Relaxed structures: AgInO2

Hydrostatic pressure was applied to AgInO2. The atoms and the lattice relaxed at each pressure.

AgInO2 (R-3m), relaxed in WC (SIESTA):
{"group": "R-3m", "cell": {"a": 3.301, "c": 18.967}, "sites": [["Ag", "3a", 0, 0, 0], ["In", "3b", 0, 0, 0.5], ["O", "6c", 0, 0, 0.1095]]}

AgInO2 (R-3m), at 5 GPa, relaxed in PBEsol (VASP):
{"group": "R-3m", "cell": {"a": 3.229, "c": 18.734}, "sites": [["Ag", "3a", 0, 0, 0], ["In", "3b", 0, 0, 0.5], ["O", "6c", 0, 0, 0.1088]]}

AgInO2 (R-3m), at 5 GPa, relaxed in WC (SIESTA):
{"group": "R-3m", "cell": {"a": 3.243, "c": 18.881}, "sites": [["Ag", "3a", 0, 0, 0], ["In", "3b", 0, 0, 0.5], ["O", "6c", 0, 0, 0.1088]]}

AgInO2 (R-3m), at 10 GPa, relaxed in PBEsol (VASP):
{"group": "R-3m", "cell": {"a": 3.18, "c": 18.674}, "sites": [["Ag", "3a", 0, 0, 0], ["In", "3b", 0, 0, 0.5], ["O", "6c", 0, 0, 0.1082]]}

AgInO2 (R-3m), at 10 GPa, relaxed in WC (SIESTA):
{"group": "R-3m", "cell": {"a": 3.194, "c": 18.82}, "sites": [["Ag", "3a", 0, 0, 0], ["In", "3b", 0, 0, 0.5], ["O", "6c", 0, 0, 0.1082]]}

AgInO2 (R-3m), at 20 GPa, relaxed in PBEsol (VASP):
{"group": "R-3m", "cell": {"a": 3.098, "c": 18.593}, "sites": [["Ag", "3a", 0, 0, 0], ["In", "3b", 0, 0, 0.5], ["O", "6c", 0, 0, 0.107]]}

AgInO2 (R-3m), at 20 GPa, relaxed in WC (SIESTA):
{"group": "R-3m", "cell": {"a": 3.11, "c": 18.727}, "sites": [["Ag", "3a", 0, 0, 0], ["In", "3b", 0, 0, 0.5], ["O", "6c", 0, 0, 0.1071]]}
